Relaxed structures: PbS

In PbS, one Pb atom in 16 was replaced by Tl or Bi. All runs used one cell of 32 atoms, in which the atoms and the lattice relaxed.

PbS (Fm-3m), relaxed in vdW-DF-cx (SIESTA):
{"group": "Fm-3m", "cell": {"a": 5.95}, "sites": [["Pb", "4b", 0, 0, 0.5], ["S", "4a", 0, 0, 0]]}

Tl substituting for Pb in PbS (Fm-3m), 1 in 16, relaxed in r2SCAN (VASP):
{"group": "Im-3m", "cell": {"a": 11.935}, "sites": [["Pb", "6b", 0, 0, 0.5], ["Pb", "24h", 0, 0.2495, 0.2495], ["S", "8c", 0.25, 0.25, 0.25], ["S", "12d", 0, 0.25, 0.5], ["S", "12e", 0, 0, 0.2543], ["Tl", "2a", 0, 0, 0]]}

Tl substituting for Pb in PbS (Fm-3m), 1 in 16, relaxed in PBEsol (VASP):
{"group": "Im-3m", "cell": {"a": 11.791}, "sites": [["Pb", "6b", 0, 0, 0.5], ["Pb", "24h", 0, 0.2493, 0.2493], ["S", "8c", 0.25, 0.25, 0.25], ["S", "12d", 0, 0.25, 0.5], ["S", "12e", 0, 0, 0.2539], ["Tl", "2a", 0, 0, 0]]}

Bi substituting for Pb in PbS (Fm-3m), 1 in 16, relaxed in r2SCAN (VASP):
{"group": "Im-3m", "cell": {"a": 11.938}, "sites": [["Bi", "2a", 0, 0, 0], ["Pb", "6b", 0, 0, 0.5], ["Pb", "24h", 0, 0.2507, 0.2507], ["S", "8c", 0.25, 0.25, 0.25], ["S", "12d", 0, 0.25, 0.5], ["S", "12e", 0, 0, 0.2431]]}

Bi substituting for Pb in PbS (Fm-3m), 1 in 16, relaxed in PBEsol (VASP):
{"group": "Im-3m", "cell": {"a": 11.795}, "sites": [["Bi", "2a", 0, 0, 0], ["Pb", "6b", 0, 0, 0.5], ["Pb", "24h", 0, 0.2507, 0.2507], ["S", "8c", 0.25, 0.25, 0.25], ["S", "12d", 0, 0.25, 0.5], ["S", "12e", 0, 0, 0.2438]]}

Bi substituting for Pb in PbS (Fm-3m), 1 in 16, relaxed in r2SCAN+rVV10 (VASP):
{"group": "Im-3m", "cell": {"a": 11.853}, "sites": [["Bi", "2a", 0, 0, 0], ["Pb", "6b", 0, 0, 0.5], ["Pb", "24h", 0, 0.2507, 0.2507], ["S", "8c", 0.25, 0.25, 0.25], ["S", "12d", 0, 0.25, 0.5], ["S", "12e", 0, 0, 0.2439]]}

Bi substituting for Pb in PbS (Fm-3m), 1 in 16, relaxed in vdW-DF-cx (SIESTA):
{"group": "Im-3m", "cell": {"a": 11.89}, "sites": [["Bi", "2a", 0, 0, 0], ["Pb", "6b", 0, 0, 0.5], ["Pb", "24h", 0, 0.2507, 0.2507], ["S", "8c", 0.25, 0.25, 0.25], ["S", "12d", 0, 0.25, 0.5], ["S", "12e", 0, 0, 0.2444]]}
